Relaxed structures: Mn3Sn

In Mn3Sn, one Sn atom in 6 was replaced by Al or Ga. All runs used one cell of 24 atoms, in which the atoms and the lattice relaxed.

Al substituting for Sn in Mn3Sn (P63/mmc), 1 in 6, spin-polarized, relaxed in r2SCAN (VASP):
{"group": "R32", "cell": {"a": 9.911, "c": 13.744}, "sites": [["Al", "3a", 0, 0, 0], ["Mn", "9d", 0, 0.4941, 0], ["Mn", "9e", 0, 0.1709, 0.5], ["Mn", "18f", 0.0002, 0.167, 0.8375], ["Mn", "18f", 0.0056, 0.5012, 0.6662], ["Sn", "6c", 0, 0, 0.3325], ["Sn", "9e", 0, 0.6671, 0.5]]}

Al substituting for Sn in Mn3Sn (P63/mmc), 1 in 6, spin-polarized, relaxed in PBEsol (Quantum ESPRESSO):
{"group": "R32", "cell": {"a": 9.229, "c": 12.7}, "sites": [["Al", "3a", 0, 0, 0], ["Mn", "9d", 0, 0.4811, 0], ["Mn", "9e", 0, 0.1833, 0.5], ["Mn", "18f", 0.0008, 0.1775, 0.8368], ["Mn", "18f", 0.0056, 0.4887, 0.6662], ["Sn", "6c", 0, 0, 0.333], ["Sn", "9e", 0, 0.6672, 0.5]]}

Ga substituting for Sn in Mn3Sn (P63/mmc), 1 in 6, spin-polarized, relaxed in r2SCAN (VASP):
{"group": "R32", "cell": {"a": 9.918, "c": 13.759}, "sites": [["Ga", "3a", 0, 0, 0], ["Mn", "9d", 0, 0.4941, 0], ["Mn", "9e", 0, 0.1711, 0.5], ["Mn", "18f", 0.0005, 0.1675, 0.8369], ["Mn", "18f", 0.0048, 0.5009, 0.6663], ["Sn", "6c", 0, 0, 0.3327], ["Sn", "9e", 0, 0.6673, 0.5]]}
